Relaxed structures: Pd

Biaxial strain was applied to pure Pd in the (001) plane. Positive strain is tensile. The atoms and the rest of the lattice relaxed, so that the only stress is the imposed one.

Pd (Fm-3m), -1% biaxial strain in the (001) plane, relaxed in PBEsol (our DFT code):
{"group": "I4/mmm", "cell": {"a": 2.714, "c": 3.934}, "sites": [["Pd", "2a", 0, 0, 0]]}

Pd (Fm-3m), -1% biaxial strain in the (001) plane, relaxed in PBE (VASP):
{"group": "I4/mmm", "cell": {"a": 2.759, "c": 4.001}, "sites": [["Pd", "2a", 0, 0, 0]]}

Pd (Fm-3m), -2% biaxial strain in the (001) plane, relaxed in PBEsol (our DFT code):
{"group": "I4/mmm", "cell": {"a": 2.686, "c": 3.993}, "sites": [["Pd", "2a", 0, 0, 0]]}

Pd (Fm-3m), -2% biaxial strain in the (001) plane, relaxed in PBE (VASP):
{"group": "I4/mmm", "cell": {"a": 2.731, "c": 4.062}, "sites": [["Pd", "2a", 0, 0, 0]]}

Pd (Fm-3m), -3% biaxial strain in the (001) plane, relaxed in PBEsol (our DFT code):
{"group": "I4/mmm", "cell": {"a": 2.659, "c": 4.054}, "sites": [["Pd", "2a", 0, 0, 0]]}

Pd (Fm-3m), -3% biaxial strain in the (001) plane, relaxed in PBE (VASP):
{"group": "I4/mmm", "cell": {"a": 2.703, "c": 4.124}, "sites": [["Pd", "2a", 0, 0, 0]]}

Pd (Fm-3m), -3% biaxial strain in the (001) plane, other dimensions held, relaxed in PBEsol (our DFT code):
{"group": "I4/mmm", "cell": {"a": 2.659, "c": 3.876}, "sites": [["Pd", "2a", 0, 0, 0]]}

Pd (Fm-3m), -3% biaxial strain in the (001) plane, other dimensions held, relaxed in PBE (VASP):
{"group": "I4/mmm", "cell": {"a": 2.703, "c": 3.941}, "sites": [["Pd", "2a", 0, 0, 0]]}
